Relaxed structures: Sc3In3Ga2N8

One point defect at a time was put into Sc3In3Ga2N8: In-on-Sc antisite (site 2 of 2); Ga-on-In antisite (site 1 of 2); In vacancy (site 2 of 2). The perfect cell has 48 atoms. Its lattice was held, and the atoms relaxed.

Sc3In3Ga2N8 (C2/m), relaxed in r2SCAN:
{"group": "C2/m", "cell": {"a": 9.957, "b": 4.549, "c": 9.034, "beta": 116.59}, "sites": [["Ga", "4i", 0.0007, 0, 0.75], ["In", "2b", 0, 0.5, 0], ["In", "4i", 0.2498, 0.5, 0.3736], ["N", "2a", 0, 0, 0], ["N", "2c", 0, 0, 0.5], ["N", "4i", 0.0025, 0.5, 0.7472], ["N", "4i", 0.235, 0, 0.8734], ["N", "4i", 0.2377, 0, 0.3648], ["Sc", "2d", 0, 0.5, 0.5], ["Sc", "4i", 0.2493, 0, 0.1235]]}

Sc3In3Ga2N8 (C2/m), relaxed in PBEsol:
{"group": "C2/m", "cell": {"a": 9.927, "b": 4.537, "c": 8.995, "beta": 116.47}, "sites": [["Ga", "4i", 0.0005, 0, 0.7496], ["In", "2b", 0, 0.5, 0], ["In", "4i", 0.2497, 0.5, 0.3733], ["N", "2a", 0, 0, 0], ["N", "2c", 0, 0, 0.5], ["N", "4i", 0.0031, 0.5, 0.7469], ["N", "4i", 0.2349, 0, 0.8742], ["N", "4i", 0.2382, 0, 0.3646], ["Sc", "2d", 0, 0.5, 0.5], ["Sc", "4i", 0.2491, 0, 0.1233]]}

Sc3In3Ga2N8 (C2/m), relaxed in r2SCAN+D3(BJ)-ATM:
{"group": "C2/m", "cell": {"a": 9.936, "b": 4.537, "c": 9.011, "beta": 116.57}, "sites": [["Ga", "4i", 0.0007, 0, 0.75], ["In", "2b", 0, 0.5, 0], ["In", "4i", 0.2498, 0.5, 0.3736], ["N", "2a", 0, 0, 0], ["N", "2c", 0, 0, 0.5], ["N", "4i", 0.0026, 0.5, 0.7472], ["N", "4i", 0.235, 0, 0.8734], ["N", "4i", 0.2378, 0, 0.3648], ["Sc", "2d", 0, 0.5, 0.5], ["Sc", "4i", 0.2493, 0, 0.1236]]}

A neutral In-on-Sc antisite (site 2 of 2) in Sc3In3Ga2N8 (C2/m), 48-atom cell, relaxed in r2SCAN:
48
Lattice="4.9784 6.8242 -0.0051 -4.9784 6.8242 0.0051 -4.0358 0 8.0828" pbc="T T T"
N -0.039 4.554 0.085
N -0.039 9.095 0.085
N -2.873 4.513 1.043
Sc 1.981 4.544 0.996
In -3.006 6.824 0.993
N 2.169 6.824 1.035
N -2.873 9.136 1.043
Sc 1.981 9.105 0.996
Ga -0.978 4.534 1.96
N -1.024 6.824 2.037
Ga -0.978 9.115 1.96
N -1.053 2.294 2.056
N -1.053 11.355 2.056
Ga 3.883 6.824 2.155
N -4.168 6.824 2.936
In -4.004 4.548 3.021
N 0.909 4.554 2.97
In 0.973 6.824 3.022
In -4.004 9.101 3.021
N 0.909 9.094 2.97
Sc -2.03 2.294 4.044
Sc -1.971 6.824 4.045
Sc -2.03 11.354 4.044
N -2.044 4.557 4.084
N -6.998 6.824 4.052
N -2.044 9.092 4.084
In -0.03 4.548 5.058
In -5 6.824 5.075
N 0.012 6.824 5.092
In -0.03 9.1 5.058
N -4.923 4.544 5.155
N -4.923 9.104 5.155
N -2.985 2.292 6.043
Ga -2.977 4.54 5.982
N -2.976 6.824 6.035
Ga -2.977 9.109 5.982
N -2.985 11.357 6.043
Ga -8.006 6.824 6.082
N -6.117 6.824 7.014
Sc -6.016 4.558 7.088
N -1.196 4.551 7.059
Sc -1.034 6.824 7.083
Sc -6.016 9.09 7.088
N -1.196 9.097 7.059
N 0.995 6.824 7.908
In -4.046 2.274 8.079
In -4.019 6.824 8.064
In -4.046 11.375 8.079

A neutral In-on-Sc antisite (site 2 of 2) in Sc3In3Ga2N8 (C2/m), 48-atom cell, relaxed in PBEsol:
48
Lattice="4.9634 6.8052 0.0019 -4.9634 6.8052 -0.0019 -4.0124 0 8.0505" pbc="T T T"
In -0.016 2.268 0.002
In -0.016 11.343 0.002
N -0.032 4.539 0.069
N -0.032 9.071 0.069
N -2.855 4.492 1.031
Sc 1.975 4.531 0.993
In -2.998 6.805 0.979
N 2.163 6.805 1.023
N -2.855 9.119 1.031
Sc 1.975 9.079 0.993
Ga -0.985 4.541 1.985
N -1.017 6.805 2.024
Ga -0.985 9.069 1.985
N -1.054 2.257 2.05
Ga 3.877 6.805 2.147
N -1.054 11.353 2.05
N -4.145 6.805 2.919
In -3.99 4.534 3.007
N 0.914 4.542 2.958
In 0.98 6.805 3.009
In -3.99 9.076 3.007
N 0.914 9.069 2.958
Sc -2.017 2.291 4.026
N -2.016 4.543 4.036
Sc -1.958 6.805 4.037
N -2.016 9.067 4.036
Sc -2.017 11.319 4.026
N -6.983 6.805 4.054
In -0.025 4.537 5.048
In -4.973 6.805 5.049
In -0.025 9.074 5.048
N -4.907 4.532 5.13
N 0.009 6.805 5.071
N -4.907 9.078 5.13
N -2.961 2.304 6.018
Ga -2.975 4.514 5.986
Ga -7.965 6.805 6.028
N -2.947 6.805 6.002
Ga -2.975 9.096 5.986
N -2.961 11.306 6.018
N -1.184 4.54 7.039
N -6.087 6.805 6.98
N -1.184 9.07 7.039
Sc -5.988 4.547 7.06
Sc -1.021 6.805 7.059
Sc -5.988 9.063 7.06
N 1.006 6.805 7.869
In -3.992 6.805 8.029

A neutral In-on-Sc antisite (site 2 of 2) in Sc3In3Ga2N8 (C2/m), 48-atom cell, relaxed in r2SCAN+D3(BJ)-ATM:
48
Lattice="4.9679 6.8055 -0.0037 -4.9679 6.8055 0.0037 -4.0251 0 8.0624" pbc="T T T"
N -0.035 4.541 0.075
N -0.035 9.07 0.075
N -2.864 4.5 1.04
Sc 1.977 4.533 0.995
In -2.999 6.805 0.989
N 2.16 6.805 1.031
N -2.864 9.111 1.04
Sc 1.977 9.078 0.995
N -1.05 2.274 2.05
Ga -0.98 4.529 1.966
N -1.02 6.805 2.031
Ga -0.98 9.082 1.966
N -1.05 11.337 2.05
Ga 3.879 6.805 2.144
N -4.151 6.805 2.931
In -3.996 4.534 3.014
N 0.905 4.541 2.961
In 0.973 6.805 3.015
In -3.996 9.077 3.014
N 0.905 9.07 2.961
N -2.018 0 4.044
Sc -2.022 2.287 4.034
Sc -1.973 6.805 4.035
Sc -2.022 11.324 4.034
N -2.034 4.544 4.063
N -2.034 9.067 4.063
In -0.03 4.537 5.047
In -0.03 9.074 5.047
N -4.914 4.532 5.138
In -4.988 6.805 5.061
N 0.015 6.805 5.08
N -4.914 9.079 5.138
N -2.977 2.294 6.028
Ga -2.974 4.521 5.978
N -2.967 6.805 6.018
Ga -2.974 9.089 5.978
N -2.977 11.317 6.028
Ga -7.986 6.805 6.06
N -1.188 4.539 7.042
N -6.103 6.805 6.995
N -1.188 9.072 7.042
Sc -6.001 4.545 7.07
Sc -1.03 6.805 7.064
Sc -6.001 9.065 7.07
N 0.995 6.805 7.891
In -4.006 6.805 8.043
In -4.037 2.268 8.06
In -4.037 11.343 8.06

A neutral Ga-on-In antisite (site 1 of 2) in Sc3In3Ga2N8 (C2/m), 48-atom cell, relaxed in r2SCAN:
48
Lattice="4.9784 6.8242 -0.0051 -4.9784 6.8242 0.0051 -4.0358 0 8.0828" pbc="T T T"
N -0.011 0 0.02
In 0 2.276 0
N -0.013 4.549 0.017
N -0.013 9.099 0.017
In 0 11.372 0
Sc 1.983 4.547 0.999
N -2.86 4.56 1.021
Sc -3.007 6.824 0.993
N 2.121 6.824 1.022
N -2.86 9.088 1.021
Sc 1.983 9.102 0.999
N -1.044 2.269 2.044
Ga -1.018 4.565 2.019
N -1.055 6.824 2.039
Ga -1.018 9.084 2.019
N -1.044 11.38 2.044
Ga -5.983 6.824 2.056
In -4 4.559 3.035
N 0.91 4.554 2.958
N -4.094 6.824 3.021
In 0.986 6.824 3.022
In -4 9.09 3.035
N 0.91 9.095 2.958
Sc -1.994 2.264 4.047
N -1.997 4.548 4.027
Sc -2.059 6.824 4.03
N -1.997 9.1 4.027
Sc -1.994 11.384 4.047
N -6.9 6.824 4.099
In -0.034 4.544 5.061
N -4.931 4.645 5.137
Ga -5.02 6.824 5.068
N 0.069 6.824 5.137
N -4.931 9.004 5.137
In -0.034 9.104 5.061
N -2.997 2.299 6.034
Ga -7.962 6.824 6.031
N -3.087 6.824 5.999
N -2.997 11.349 6.034
Ga -3.037 4.583 6.053
Ga -3.037 9.065 6.053
N -1.196 4.557 7.047
N -6.142 6.824 7.005
N -1.196 9.092 7.047
Sc -6.019 4.563 7.073
Sc -1.035 6.824 7.085
Sc -6.019 9.086 7.073
In -4.053 6.824 8.065

A neutral Ga-on-In antisite (site 1 of 2) in Sc3In3Ga2N8 (C2/m), 48-atom cell, relaxed in PBEsol:
48
Lattice="4.9634 6.8052 0.0019 -4.9634 6.8052 -0.0019 -4.0124 0 8.0505" pbc="T T T"
In 0 2.269 0
N -0.011 4.536 0.016
N 4.958 6.805 0.01
N -0.011 9.074 0.016
In 0 11.341 0
N -2.846 4.548 1.008
Sc 1.978 4.533 0.996
Sc -2.996 6.805 0.984
N 2.124 6.805 1.017
N -2.846 9.062 1.008
Sc 1.978 9.077 0.996
N -1.044 2.266 2.037
Ga -1.011 4.548 2.014
Ga -5.965 6.805 2.048
N -1.054 6.805 2.033
Ga -1.011 9.062 2.014
N -1.044 11.344 2.037
N 0.917 4.54 2.948
N 0.917 9.07 2.948
In -3.984 4.547 3.018
N -4.075 6.805 3.002
In 0.988 6.805 3.013
In -3.984 9.063 3.018
Sc -1.984 2.257 4.031
N -1.987 4.534 4.013
Sc -2.04 6.805 4.015
N -1.987 9.076 4.013
Sc -1.984 11.353 4.031
N -6.874 6.805 4.075
In -0.027 4.528 5.047
Ga -4.998 6.805 5.048
In -0.027 9.082 5.047
N -4.915 4.636 5.113
N 0.064 6.805 5.118
N -4.915 8.975 5.113
N -2.975 2.294 6.008
Ga -3.019 4.57 6.027
Ga -7.936 6.805 6.007
N -3.062 6.805 5.973
Ga -3.019 9.041 6.027
N -2.975 11.317 6.008
N -1.184 4.542 7.027
Sc -5.99 4.55 7.044
N -6.114 6.805 6.977
Sc -5.99 9.06 7.044
N -1.184 9.068 7.027
Sc -1.025 6.805 7.059
In -4.03 6.805 8.032

A neutral Ga-on-In antisite (site 1 of 2) in Sc3In3Ga2N8 (C2/m), 48-atom cell, relaxed in r2SCAN+D3(BJ)-ATM:
48
Lattice="4.9679 6.8055 -0.0037 -4.9679 6.8055 0.0037 -4.0251 0 8.0624" pbc="T T T"
N -0.023 4.535 0.022
N -0.023 9.076 0.022
N -5.033 6.805 0.141
N -2.859 4.548 1.022
Sc 1.974 4.536 0.998
Sc -3.01 6.805 0.989
N 2.083 6.805 1.016
N -2.859 9.063 1.022
Sc 1.974 9.075 0.998
N -1.047 2.257 2.041
Ga -1.016 4.564 2.012
Ga -5.956 6.805 2.002
N -1.057 6.805 2.038
Ga -1.016 9.047 2.012
N -1.047 11.354 2.041
In -3.992 4.541 3.025
N 0.91 4.541 2.954
In 0.986 6.805 3.006
In -3.992 9.07 3.025
N 0.91 9.069 2.954
N -4.071 6.805 3.052
Sc -1.978 2.271 4.025
N -1.983 4.539 4.012
Sc -2.07 6.805 4.017
N -1.983 9.072 4.012
Sc -1.978 11.34 4.025
N -6.886 6.805 4.099
Ga -4.975 6.805 5.014
In -0.029 4.535 5.051
N -4.919 4.637 5.124
N -4.919 8.974 5.124
In -0.029 9.076 5.051
N 0.117 6.805 5.155
Ga -7.883 6.805 5.913
N -2.988 2.318 6.017
Ga -3.029 4.557 6.04
N -3.076 6.805 5.989
Ga -3.029 9.054 6.04
N -2.988 11.293 6.017
N -1.19 4.546 7.031
N -6.166 6.805 7
N -1.19 9.064 7.031
Sc -6.008 4.551 7.054
Sc -1.031 6.805 7.073
Sc -6.008 9.06 7.054
In -4.043 6.805 8.038
In -4.026 2.264 8.058
In -4.026 11.347 8.058

A neutral In vacancy (site 2 of 2) in Sc3In3Ga2N8 (C2/m), 48-atom cell, spin-polarized, relaxed in r2SCAN:
{"group": "C2/m", "cell": {"a": 9.957, "b": 13.648, "c": 9.034, "beta": 116.59}, "sites": [["Ga", "4i", 0.0099, 0, 0.2675], ["Ga", "8j", 0.0009, 0.3551, 0.7784], ["In", "4g", 0, 0.1643, 0], ["In", "4i", 0.2491, 0.5, 0.3656], ["In", "8j", 0.2467, 0.333, 0.6252], ["N", "2a", 0, 0, 0], ["N", "2c", 0, 0, 0.5], ["N", "4g", 0, 0.3247, 0], ["N", "4h", 0, 0.3316, 0.5], ["N", "4i", 0.0017, 0.5, 0.7417], ["N", "4i", 0.2274, 0, 0.8734], ["N", "4i", 0.244, 0, 0.3696], ["N", "8j", 0.0001, 0.1515, 0.2552], ["N", "8j", 0.2287, 0.3339, 0.8719], ["N", "8j", 0.2341, 0.3335, 0.3599], ["Sc", "2d", 0, 0.5, 0.5], ["Sc", "4h", 0, 0.1711, 0.5], ["Sc", "4i", 0.2477, 0.5, 0.8765], ["Sc", "8j", 0.2497, 0.1653, 0.8774]]}

A neutral In vacancy (site 2 of 2) in Sc3In3Ga2N8 (C2/m), 48-atom cell, spin-polarized, relaxed in PBEsol (doubtful):
{"group": "C2/m", "cell": {"a": 9.927, "b": 13.61, "c": 8.995, "beta": 116.47}, "sites": [["Ga", "4i", 0.0041, 0, 0.2578], ["Ga", "8j", 0.0011, 0.3526, 0.775], ["In", "4g", 0, 0.1645, 0], ["In", "4i", 0.249, 0.5, 0.3653], ["In", "8j", 0.248, 0.3332, 0.6264], ["N", "2a", 0, 0, 0], ["N", "2c", 0, 0, 0.5], ["N", "4g", 0, 0.3247, 0], ["N", "4h", 0, 0.3324, 0.5], ["N", "4i", 0.0018, 0.5, 0.7403], ["N", "4i", 0.228, 0, 0.873], ["N", "4i", 0.244, 0, 0.3681], ["N", "8j", 0.0001, 0.1549, 0.2558], ["N", "8j", 0.2295, 0.334, 0.8726], ["N", "8j", 0.2359, 0.3336, 0.3609], ["Sc", "2d", 0, 0.5, 0.5], ["Sc", "4h", 0, 0.1699, 0.5], ["Sc", "4i", 0.2492, 0.5, 0.8796], ["Sc", "8j", 0.2489, 0.3361, 0.122]]}

A neutral In vacancy (site 2 of 2) in Sc3In3Ga2N8 (C2/m), 48-atom cell, spin-polarized, relaxed in r2SCAN+D3(BJ)-ATM:
{"group": "C2/m", "cell": {"a": 9.936, "b": 13.611, "c": 9.011, "beta": 116.57}, "sites": [["Ga", "4i", 0.0093, 0, 0.266], ["Ga", "8j", 0.001, 0.3546, 0.7777], ["In", "4g", 0, 0.1643, 0], ["In", "4i", 0.2491, 0.5, 0.3656], ["In", "8j", 0.2469, 0.3329, 0.6253], ["N", "2a", 0, 0, 0], ["N", "2c", 0, 0, 0.5], ["N", "4g", 0, 0.325, 0], ["N", "4h", 0, 0.3318, 0.5], ["N", "4i", 0.0017, 0.5, 0.7418], ["N", "4i", 0.2274, 0, 0.8732], ["N", "4i", 0.2438, 0, 0.3695], ["N", "8j", 0.0001, 0.1521, 0.2552], ["N", "8j", 0.2289, 0.3338, 0.8718], ["N", "8j", 0.2343, 0.3335, 0.3602], ["Sc", "2d", 0, 0.5, 0.5], ["Sc", "4h", 0, 0.1708, 0.5], ["Sc", "4i", 0.2477, 0.5, 0.8768], ["Sc", "8j", 0.25, 0.1652, 0.8775]]}
